Relaxed structures: Si2GeSn

A uniaxial stress strained Si2GeSn along [0001]. Positive strain is tensile. The atoms and the rest of the lattice relaxed, so that the only stress is the imposed one.

Si2GeSn (R3m), -1% uniaxial strain along [0001], relaxed in PBE (Quantum ESPRESSO):
{"group": "R3m", "cell": {"a": 4.122, "c": 20.147}, "sites": [["Ge", "3a", 0, 0, 0.882], ["Si", "3a", 0, 0, 0.0014], ["Si", "3a", 0, 0, 0.3685], ["Sn", "3a", 0, 0, 0.4981]]}

Si2GeSn (R3m), -0.5% uniaxial strain along [0001], relaxed in PBE (Quantum ESPRESSO):
{"group": "R3m", "cell": {"a": 4.118, "c": 20.249}, "sites": [["Ge", "3a", 0, 0, 0.1178], ["Si", "3a", 0, 0, 0.6314], ["Si", "3a", 0, 0, 0.9988], ["Sn", "3a", 0, 0, 0.502]]}

Si2GeSn (R3m), +0.5% uniaxial strain along [0001], relaxed in PBE (Quantum ESPRESSO):
{"group": "R3m", "cell": {"a": 4.11, "c": 20.452}, "sites": [["Ge", "3a", 0, 0, 0.8825], ["Si", "3a", 0, 0, 0.0009], ["Si", "3a", 0, 0, 0.3689], ["Sn", "3a", 0, 0, 0.4978]]}

Si2GeSn (R3m), +1% uniaxial strain along [0001], relaxed in PBE (Quantum ESPRESSO):
{"group": "R3m", "cell": {"a": 4.106, "c": 20.554}, "sites": [["Ge", "3a", 0, 0, 0.8826], ["Si", "3a", 0, 0, 0.0008], ["Si", "3a", 0, 0, 0.369], ["Sn", "3a", 0, 0, 0.4976]]}

Si2GeSn (R3m), +1% uniaxial strain along [0001], other dimensions held, relaxed in PBE (Quantum ESPRESSO):
{"group": "R3m", "cell": {"a": 4.113, "c": 20.554}, "sites": [["Ge", "3a", 0, 0, 0.8825], ["Si", "3a", 0, 0, 0.0008], ["Si", "3a", 0, 0, 0.369], ["Sn", "3a", 0, 0, 0.4977]]}
